Relaxed structures: ScAl3

In ScAl3, every Sc atom was replaced by Li or Zr. Each began in the structure of ScAl3, and the atoms and the lattice relaxed within its symmetry.

ScAl3 (Pm-3m), relaxed in revTPSS (VASP):
{"group": "Pm-3m", "cell": {"a": 4.076}, "sites": [["Al", "3c", 0, 0.5, 0.5], ["Sc", "1a", 0, 0, 0]]}

LiAl3 (Pm-3m), relaxed in revTPSS (VASP):
{"group": "Pm-3m", "cell": {"a": 3.998}, "sites": [["Al", "3c", 0, 0.5, 0.5], ["Li", "1a", 0, 0, 0]]}

ZrAl3 (Pm-3m), relaxed in revTPSS (VASP):
{"group": "Pm-3m", "cell": {"a": 4.077}, "sites": [["Al", "3c", 0, 0.5, 0.5], ["Zr", "1a", 0, 0, 0]]}

LiAl3 (Pm-3m), held on the lattice of ScAl3, relaxed in PBEsol (Quantum ESPRESSO):
{"group": "Pm-3m", "cell": {"a": 4.068}, "sites": [["Al", "3c", 0, 0.5, 0.5], ["Li", "1a", 0, 0, 0]]}

LiAl3 (Pm-3m), held on the lattice of ScAl3, relaxed in PBE (VASP):
{"group": "Pm-3m", "cell": {"a": 4.106}, "sites": [["Al", "3c", 0, 0.5, 0.5], ["Li", "1a", 0, 0, 0]]}

LiAl3 (Pm-3m), held on the lattice of ScAl3, relaxed in revTPSS (VASP):
{"group": "Pm-3m", "cell": {"a": 4.076}, "sites": [["Al", "3c", 0, 0.5, 0.5], ["Li", "1a", 0, 0, 0]]}
